Computed properties of Sc4InGaN6 (Pmmn)

Sc4InGaN6 was modelled from Sc2InN3 (Immm; itself made from ScN by substitution) by making a 2 + 2 superlattice of In and Ga (010) planes.

We optimised the atoms and lattice with plane-wave PBE in Quantum ESPRESSO, keeping the symmetry. We then ran mBJ (VASP) on the result. For comparison we relaxed it with the machine-learned potential PET-OMat-S.

Computing times, on virtual CPUs of a shared server
Method | k-points | One run
PBE (Quantum ESPRESSO) | 7×3×2 | 4.2 min on 8 CPUs
mBJ (VASP) | 7×3×2 | not given
PET-OMat-S | n/a | under 1 s on 1 CPU
One run is the wall time to compute the 24-atom cell from scratch, at fixed geometry with those k-points, plus any analysis of its bands, orbitals and charges, which differs between methods.

In PBE, the valence edge lies off the points of symmetry and was only roughly located, which at times puts the hole mass 10% or more off.

The crystal is orthorhombic (Pmmn). Its primitive cell in POSCAR format:
Sc4InGaN6
1.0
-3.207 0 0
0 0 -9.0348
0 -9.5195 0
N Sc Ga In
12 8 2 2
Direct
0.5 0.999 0.1674
0.5 0.5013 0.1733
0 0.2487 0.6733
0 0.751 0.6674
0.5 0.9881 0.5
0.5 0.512 0.5
0 0.238 0
0 0.7619 0
0.5 0.999 0.8326
0.5 0.5013 0.8267
0 0.2487 0.3267
0 0.751 0.3326
0 0.9953 0.6666
0 0.5054 0.6658
0.5 0.2446 0.1658
0.5 0.7547 0.1666
0 0.9953 0.3334
0 0.5054 0.3342
0.5 0.2446 0.8342
0.5 0.7547 0.8334
0 0.9991 0
0.5 0.7509 0.5
0 0.5002 0
0.5 0.2498 0.5

Property | Method and value
Band gap (eV) | PBE gives 1.03, mBJ gives 2.01
Formation energy (eV/atom) | PBE gives −1.178, PET-OMat-S gives −1.231
Volume per atom (Å³) | PBE gives 11.49, PET-OMat-S gives 11.54
Bulk modulus (GPa) | PET-OMat-S gives 184
Harmonic-mean electron mass (m_e) | PBE gives 0.413
Harmonic-mean hole mass (m_e) | PBE gives 0.54

In PBE the gap is nearly direct in this ordered cell; the valence edge is mainly N p; the conduction edge is mainly Sc d.

At 0 K, PET-OMat-S finds no imaginary vibration in a supercell of 48 atoms.